Relaxed structures: HgZn2SeTe2

A uniaxial stress strained HgZn2SeTe2 along [010]. Positive strain is tensile. Indices refer to the conventional cell of the ordered crystal (Imm2). On the tetragonal axes of the simpler crystal in which Se and Te aren't told apart, [010] is of the type <100>. The atoms and the rest of the lattice relaxed, so that the only stress is the imposed one.

HgZn2SeTe2 (Imm2), relaxed in HSE06 (our DFT code):
{"group": "Imm2", "cell": {"a": 4.33, "b": 4.354, "c": 18.475}, "sites": [["Hg", "2a", 0, 0, 0.4924], ["Se", "2b", 0, 0.5, 0.4071], ["Te", "2b", 0, 0.5, 0.0887], ["Te", "2b", 0, 0.5, 0.7542], ["Zn", "2a", 0, 0, 0.1708], ["Zn", "2a", 0, 0, 0.8368]]}

HgZn2SeTe2 (Imm2), relaxed in r2SCAN (our DFT code):
{"group": "Imm2", "cell": {"a": 4.312, "b": 4.342, "c": 18.426}, "sites": [["Hg", "2b", 0, 0.5, 0.4922], ["Se", "2a", 0, 0, 0.406], ["Te", "2a", 0, 0, 0.0898], ["Te", "2a", 0, 0, 0.7544], ["Zn", "2b", 0, 0.5, 0.1713], ["Zn", "2b", 0, 0.5, 0.8364]]}

HgZn2SeTe2 (Imm2), relaxed in BEEF-vdW (VASP):
{"group": "Imm2", "cell": {"a": 4.399, "b": 4.432, "c": 18.845}, "sites": [["Hg", "2b", 0, 0.5, 0.4925], ["Se", "2a", 0, 0, 0.4055], ["Te", "2a", 0, 0, 0.0904], ["Te", "2a", 0, 0, 0.7543], ["Zn", "2b", 0, 0.5, 0.1715], ["Zn", "2b", 0, 0.5, 0.8358]]}

HgZn2SeTe2 (Imm2), relaxed in HISS (our DFT code):
{"group": "Imm2", "cell": {"a": 4.302, "b": 4.325, "c": 18.351}, "sites": [["Hg", "2a", 0, 0, 0.4924], ["Se", "2b", 0, 0.5, 0.4073], ["Te", "2b", 0, 0.5, 0.0885], ["Te", "2b", 0, 0.5, 0.7542], ["Zn", "2a", 0, 0, 0.1708], ["Zn", "2a", 0, 0, 0.8369]]}

HgZn2SeTe2 (Imm2), -0.5% uniaxial strain along [010], relaxed in HSE06 (our DFT code):
{"group": "Imm2", "cell": {"a": 4.33, "b": 4.333, "c": 18.529}, "sites": [["Hg", "2b", 0, 0.5, 0.4926], ["Se", "2a", 0, 0, 0.407], ["Te", "2a", 0, 0, 0.0885], ["Te", "2a", 0, 0, 0.754], ["Zn", "2b", 0, 0.5, 0.1709], ["Zn", "2b", 0, 0.5, 0.8369]]}

HgZn2SeTe2 (Imm2), -0.5% uniaxial strain along [010], relaxed in PBEsol (our DFT code):
{"group": "Imm2", "cell": {"a": 4.282, "b": 4.288, "c": 18.314}, "sites": [["Hg", "2b", 0, 0.5, 0.4924], ["Se", "2a", 0, 0, 0.4061], ["Te", "2a", 0, 0, 0.0895], ["Te", "2a", 0, 0, 0.7542], ["Zn", "2b", 0, 0.5, 0.1713], ["Zn", "2b", 0, 0.5, 0.8366]]}

HgZn2SeTe2 (Imm2), -0.5% uniaxial strain along [010], relaxed in r2SCAN (our DFT code):
{"group": "Imm2", "cell": {"a": 4.311, "b": 4.32, "c": 18.483}, "sites": [["Hg", "2a", 0, 0, 0.4924], ["Se", "2b", 0, 0.5, 0.4059], ["Te", "2b", 0, 0.5, 0.0896], ["Te", "2b", 0, 0.5, 0.7542], ["Zn", "2a", 0, 0, 0.1714], ["Zn", "2a", 0, 0, 0.8365]]}

HgZn2SeTe2 (Imm2), -0.5% uniaxial strain along [010], relaxed in BEEF-vdW (VASP):
{"group": "Imm2", "cell": {"a": 4.399, "b": 4.41, "c": 18.9}, "sites": [["Hg", "2b", 0, 0.5, 0.4927], ["Se", "2a", 0, 0, 0.4054], ["Te", "2a", 0, 0, 0.0902], ["Te", "2a", 0, 0, 0.7541], ["Zn", "2b", 0, 0.5, 0.1717], ["Zn", "2b", 0, 0.5, 0.8359]]}

HgZn2SeTe2 (Imm2), -0.5% uniaxial strain along [010], relaxed in HISS (our DFT code):
{"group": "Imm2", "cell": {"a": 4.303, "b": 4.304, "c": 18.404}, "sites": [["Hg", "2b", 0, 0.5, 0.4926], ["Se", "2a", 0, 0, 0.4071], ["Te", "2a", 0, 0, 0.0884], ["Te", "2a", 0, 0, 0.754], ["Zn", "2b", 0, 0.5, 0.1709], ["Zn", "2b", 0, 0.5, 0.837]]}

HgZn2SeTe2 (Imm2), +0.5% uniaxial strain along [010], relaxed in HSE06 (our DFT code):
{"group": "Imm2", "cell": {"a": 4.33, "b": 4.376, "c": 18.42}, "sites": [["Hg", "2a", 0, 0, 0.4922], ["Se", "2b", 0, 0.5, 0.4073], ["Te", "2b", 0, 0.5, 0.0888], ["Te", "2b", 0, 0.5, 0.7544], ["Zn", "2a", 0, 0, 0.1707], ["Zn", "2a", 0, 0, 0.8367]]}

HgZn2SeTe2 (Imm2), +0.5% uniaxial strain along [010], relaxed in PBEsol (our DFT code):
{"group": "Imm2", "cell": {"a": 4.282, "b": 4.331, "c": 18.2}, "sites": [["Hg", "2b", 0, 0.5, 0.4919], ["Se", "2a", 0, 0, 0.4064], ["Te", "2a", 0, 0, 0.0898], ["Te", "2a", 0, 0, 0.7545], ["Zn", "2b", 0, 0.5, 0.171], ["Zn", "2b", 0, 0.5, 0.8363]]}

HgZn2SeTe2 (Imm2), +0.5% uniaxial strain along [010], relaxed in r2SCAN (our DFT code):
{"group": "Imm2", "cell": {"a": 4.312, "b": 4.363, "c": 18.369}, "sites": [["Hg", "2b", 0, 0.5, 0.492], ["Se", "2a", 0, 0, 0.4061], ["Te", "2a", 0, 0, 0.0899], ["Te", "2a", 0, 0, 0.7546], ["Zn", "2b", 0, 0.5, 0.1712], ["Zn", "2b", 0, 0.5, 0.8363]]}

HgZn2SeTe2 (Imm2), +0.5% uniaxial strain along [010], relaxed in BEEF-vdW (VASP):
{"group": "Imm2", "cell": {"a": 4.399, "b": 4.454, "c": 18.789}, "sites": [["Hg", "2a", 0, 0, 0.4923], ["Se", "2b", 0, 0.5, 0.4056], ["Te", "2b", 0, 0.5, 0.0905], ["Te", "2b", 0, 0.5, 0.7544], ["Zn", "2a", 0, 0, 0.1714], ["Zn", "2a", 0, 0, 0.8357]]}

HgZn2SeTe2 (Imm2), +0.5% uniaxial strain along [010], relaxed in HISS (our DFT code):
{"group": "Imm2", "cell": {"a": 4.302, "b": 4.347, "c": 18.296}, "sites": [["Hg", "2a", 0, 0, 0.4922], ["Se", "2b", 0, 0.5, 0.4074], ["Te", "2b", 0, 0.5, 0.0886], ["Te", "2b", 0, 0.5, 0.7544], ["Zn", "2a", 0, 0, 0.1707], ["Zn", "2a", 0, 0, 0.8368]]}

HgZn2SeTe2 (Imm2), +1% uniaxial strain along [010], relaxed in HSE06 (our DFT code):
{"group": "Imm2", "cell": {"a": 4.33, "b": 4.398, "c": 18.365}, "sites": [["Hg", "2b", 0, 0.5, 0.492], ["Se", "2a", 0, 0, 0.4074], ["Te", "2a", 0, 0, 0.089], ["Te", "2a", 0, 0, 0.7545], ["Zn", "2b", 0, 0.5, 0.1706], ["Zn", "2b", 0, 0.5, 0.8366]]}

HgZn2SeTe2 (Imm2), +1% uniaxial strain along [010], relaxed in PBEsol (our DFT code):
{"group": "Imm2", "cell": {"a": 4.282, "b": 4.353, "c": 18.142}, "sites": [["Hg", "2a", 0, 0, 0.4917], ["Se", "2b", 0, 0.5, 0.4065], ["Te", "2b", 0, 0.5, 0.0899], ["Te", "2b", 0, 0.5, 0.7547], ["Zn", "2a", 0, 0, 0.1709], ["Zn", "2a", 0, 0, 0.8362]]}

HgZn2SeTe2 (Imm2), +1% uniaxial strain along [010], relaxed in r2SCAN (our DFT code):
{"group": "Imm2", "cell": {"a": 4.312, "b": 4.385, "c": 18.312}, "sites": [["Hg", "2a", 0, 0, 0.4917], ["Se", "2b", 0, 0.5, 0.4062], ["Te", "2b", 0, 0.5, 0.09], ["Te", "2b", 0, 0.5, 0.7548], ["Zn", "2a", 0, 0, 0.171], ["Zn", "2a", 0, 0, 0.8362]]}

HgZn2SeTe2 (Imm2), +1% uniaxial strain along [010], relaxed in BEEF-vdW (VASP):
{"group": "Imm2", "cell": {"a": 4.399, "b": 4.476, "c": 18.734}, "sites": [["Hg", "2a", 0, 0, 0.4921], ["Se", "2b", 0, 0.5, 0.4057], ["Te", "2b", 0, 0.5, 0.0906], ["Te", "2b", 0, 0.5, 0.7546], ["Zn", "2a", 0, 0, 0.1713], ["Zn", "2a", 0, 0, 0.8356]]}

HgZn2SeTe2 (Imm2), +1% uniaxial strain along [010], relaxed in HISS (our DFT code):
{"group": "Imm2", "cell": {"a": 4.302, "b": 4.368, "c": 18.242}, "sites": [["Hg", "2b", 0, 0.5, 0.4919], ["Se", "2a", 0, 0, 0.4075], ["Te", "2a", 0, 0, 0.0888], ["Te", "2a", 0, 0, 0.7546], ["Zn", "2b", 0, 0.5, 0.1705], ["Zn", "2b", 0, 0.5, 0.8367]]}

HgZn2SeTe2 (Imm2), +1% uniaxial strain along [010], other dimensions held, relaxed in HSE06 (our DFT code):
{"group": "Imm2", "cell": {"a": 4.33, "b": 4.398, "c": 18.474}, "sites": [["Hg", "2a", 0, 0, 0.4921], ["Se", "2b", 0, 0.5, 0.4074], ["Te", "2b", 0, 0.5, 0.0889], ["Te", "2b", 0, 0.5, 0.7545], ["Zn", "2a", 0, 0, 0.1706], ["Zn", "2a", 0, 0, 0.8365]]}

HgZn2SeTe2 (Imm2), +1% uniaxial strain along [010], other dimensions held, relaxed in PBEsol (our DFT code):
{"group": "Imm2", "cell": {"a": 4.282, "b": 4.353, "c": 18.257}, "sites": [["Hg", "2b", 0, 0.5, 0.4918], ["Se", "2a", 0, 0, 0.4066], ["Te", "2a", 0, 0, 0.0899], ["Te", "2a", 0, 0, 0.7547], ["Zn", "2b", 0, 0.5, 0.1709], ["Zn", "2b", 0, 0.5, 0.8362]]}

HgZn2SeTe2 (Imm2), +1% uniaxial strain along [010], other dimensions held, relaxed in r2SCAN (our DFT code):
{"group": "Imm2", "cell": {"a": 4.311, "b": 4.385, "c": 18.427}, "sites": [["Hg", "2a", 0, 0, 0.4918], ["Se", "2b", 0, 0.5, 0.4063], ["Te", "2b", 0, 0.5, 0.09], ["Te", "2b", 0, 0.5, 0.7547], ["Zn", "2a", 0, 0, 0.171], ["Zn", "2a", 0, 0, 0.8361]]}

HgZn2SeTe2 (Imm2), +1% uniaxial strain along [010], other dimensions held, relaxed in BEEF-vdW (VASP):
{"group": "Imm2", "cell": {"a": 4.399, "b": 4.476, "c": 18.845}, "sites": [["Hg", "2b", 0, 0.5, 0.4921], ["Se", "2a", 0, 0, 0.4058], ["Te", "2a", 0, 0, 0.0906], ["Te", "2a", 0, 0, 0.7545], ["Zn", "2b", 0, 0.5, 0.1713], ["Zn", "2b", 0, 0.5, 0.8356]]}

HgZn2SeTe2 (Imm2), +1% uniaxial strain along [010], other dimensions held, relaxed in HISS (our DFT code):
{"group": "Imm2", "cell": {"a": 4.303, "b": 4.368, "c": 18.349}, "sites": [["Hg", "2a", 0, 0, 0.492], ["Se", "2b", 0, 0.5, 0.4076], ["Te", "2b", 0, 0.5, 0.0887], ["Te", "2b", 0, 0.5, 0.7545], ["Zn", "2a", 0, 0, 0.1705], ["Zn", "2a", 0, 0, 0.8366]]}
